Relaxed structures: Hf3Zr3NbN8

In Hf3Zr3NbN8, one Zr atom in 6 was replaced by V, W or Pb. All runs used one cell of 30 atoms, in which the atoms and the lattice relaxed.

Hf3Zr3NbN8 (R-3m), relaxed in PBEsol:
{"group": "R-3m", "cell": {"a": 6.332, "c": 15.558}, "sites": [["Hf", "9d", 0, 0.5, 0.5], ["N", "6c", 0, 0, 0.2476], ["N", "18h", 0.0106, 0.5053, 0.2453], ["Nb", "3b", 0, 0, 0.5], ["Zr", "9e", 0, 0.5, 0]]}

V substituting for Zr in Hf3Zr3NbN8 (R-3m), 1 in 6, spin-polarized, relaxed in PBEsol:
{"group": "C2/m", "cell": {"a": 10.888, "b": 6.331, "c": 10.909, "beta": 109.63}, "sites": [["Hf", "4i", 0.2495, 0.5, 0.7496], ["Hf", "8j", 0.0008, 0.249, 0.2536], ["N", "4i", 0.1229, 0, 0.3758], ["N", "4i", 0.1232, 0.5, 0.8694], ["N", "4i", 0.1269, 0, 0.8666], ["N", "4i", 0.1288, 0.5, 0.3698], ["N", "8j", 0.1272, 0.2405, 0.628], ["N", "8j", 0.1309, 0.2583, 0.1339], ["Nb", "4i", 0.2442, 0, 0.7435], ["V", "2c", 0, 0, 0.5], ["Zr", "2b", 0, 0.5, 0], ["Zr", "4e", 0.25, 0.25, 0], ["Zr", "4f", 0.25, 0.25, 0.5]]}

V substituting for Zr in Hf3Zr3NbN8 (R-3m), 1 in 6, spin-polarized, relaxed in r2SCAN (doubtful):
{"group": "C2/m", "cell": {"a": 10.976, "b": 6.366, "c": 11.009, "beta": 109.41}, "sites": [["Hf", "4i", 0.2487, 0, 0.2477], ["Hf", "8j", 0.0002, 0.2494, 0.2529], ["N", "4i", 0.123, 0, 0.3742], ["N", "4i", 0.1231, 0.5, 0.8689], ["N", "4i", 0.1273, 0, 0.8661], ["N", "4i", 0.1281, 0.5, 0.3689], ["N", "8j", 0.1305, 0.2593, 0.1345], ["N", "8j", 0.1312, 0.2407, 0.6319], ["Nb", "4i", 0.245, 0, 0.7438], ["V", "2c", 0, 0, 0.5], ["Zr", "2b", 0, 0.5, 0], ["Zr", "4e", 0.25, 0.25, 0], ["Zr", "4f", 0.25, 0.25, 0.5]]}

W substituting for Zr in Hf3Zr3NbN8 (R-3m), 1 in 6, relaxed in PBEsol:
30
Lattice="-6.347 0 0 -3.1735 -5.4426 -0.0153 0 3.6573 10.2883" pbc="T T T"
Zr -4.773 -2.712 0.001
Zr -1.604 -2.712 0.001
Zr -3.189 -0.008 0.029
N -6.362 -3.624 1.336
N -3.189 -3.568 1.374
N -4.725 -0.932 1.38
N -1.652 -0.932 1.38
Hf -6.362 -1.831 2.596
Hf -4.776 0.908 2.604
Hf -1.601 0.908 2.604
Nb -3.189 -1.875 2.684
N -7.919 -2.716 3.846
N -4.806 -2.716 3.846
N -3.189 -0.046 3.802
N -6.362 0.058 3.881
W -3.189 -3.454 5.012
Zr -4.767 -0.903 5.153
Zr -1.61 -0.903 5.153
N -3.189 -1.794 6.448
N -6.362 -1.726 6.486
N -4.865 0.928 6.459
N -1.512 0.928 6.459
Hf -7.953 -2.694 7.686
Hf -4.771 -2.694 7.686
Hf -3.189 0.027 7.715
Nb -6.362 0.054 7.684
N -7.899 -0.838 8.908
N -4.825 -0.838 8.908
N -6.362 1.795 8.931
N -3.189 1.838 8.949

W substituting for Zr in Hf3Zr3NbN8 (R-3m), 1 in 6, relaxed in r2SCAN:
30
Lattice="-6.3972 0 0 -3.1986 -5.4723 -0.0125 0 3.6717 10.3669" pbc="T T T"
Zr -4.809 -2.728 0.002
Zr -1.619 -2.728 0.002
Zr -3.214 -0.011 0.029
N -6.412 -3.645 1.355
N -3.214 -3.579 1.396
N -4.753 -0.939 1.402
N -1.675 -0.939 1.402
Hf -6.412 -1.835 2.602
Hf -4.81 0.909 2.625
Hf -1.618 0.909 2.625
Nb -3.214 -1.913 2.745
N -3.214 -0.05 3.822
N -7.951 -2.717 3.852
N -4.874 -2.717 3.852
N -6.412 0.061 3.903
W -3.214 -3.427 4.996
Zr -4.804 -0.917 5.196
Zr -1.624 -0.917 5.196
N -3.214 -1.807 6.511
N -6.412 -1.733 6.549
N -4.911 0.915 6.536
N -1.517 0.915 6.536
Hf -8.014 -2.718 7.749
Hf -4.811 -2.718 7.749
Nb -6.412 0.055 7.741
Hf -3.214 0.017 7.793
N -7.959 -0.851 8.97
N -4.866 -0.851 8.97
N -6.412 1.794 8.992
N -3.214 1.84 9.009

Pb substituting for Zr in Hf3Zr3NbN8 (R-3m), 1 in 6, relaxed in PBEsol:
{"group": "C2/m", "cell": {"a": 11.133, "b": 6.317, "c": 11.168, "beta": 108.77}, "sites": [["Hf", "4i", 0.2445, 0, 0.2385], ["Hf", "8j", 0.0013, 0.2502, 0.7553], ["N", "4i", 0.1233, 0.5, 0.8737], ["N", "4i", 0.1249, 0.5, 0.3667], ["N", "4i", 0.1291, 0, 0.3617], ["N", "4i", 0.1296, 0, 0.8687], ["N", "8j", 0.126, 0.2602, 0.1287], ["N", "8j", 0.1458, 0.2471, 0.6472], ["Nb", "4i", 0.2487, 0.5, 0.2501], ["Pb", "2c", 0, 0, 0.5], ["Zr", "2b", 0, 0.5, 0], ["Zr", "4e", 0.25, 0.25, 0], ["Zr", "4f", 0.25, 0.25, 0.5]]}

Pb substituting for Zr in Hf3Zr3NbN8 (R-3m), 1 in 6, relaxed in r2SCAN:
{"group": "C2/m", "cell": {"a": 11.201, "b": 6.357, "c": 11.252, "beta": 108.74}, "sites": [["Hf", "4i", 0.244, 0, 0.2383], ["Hf", "8j", 0.0013, 0.2503, 0.7558], ["N", "4i", 0.123, 0.5, 0.873], ["N", "4i", 0.1241, 0.5, 0.3654], ["N", "4i", 0.128, 0, 0.36], ["N", "4i", 0.1297, 0, 0.8677], ["N", "8j", 0.1263, 0.2612, 0.1295], ["N", "8j", 0.1466, 0.2474, 0.6486], ["Nb", "4i", 0.2494, 0.5, 0.2516], ["Pb", "2c", 0, 0, 0.5], ["Zr", "2b", 0, 0.5, 0], ["Zr", "4e", 0.25, 0.25, 0], ["Zr", "4f", 0.25, 0.25, 0.5]]}
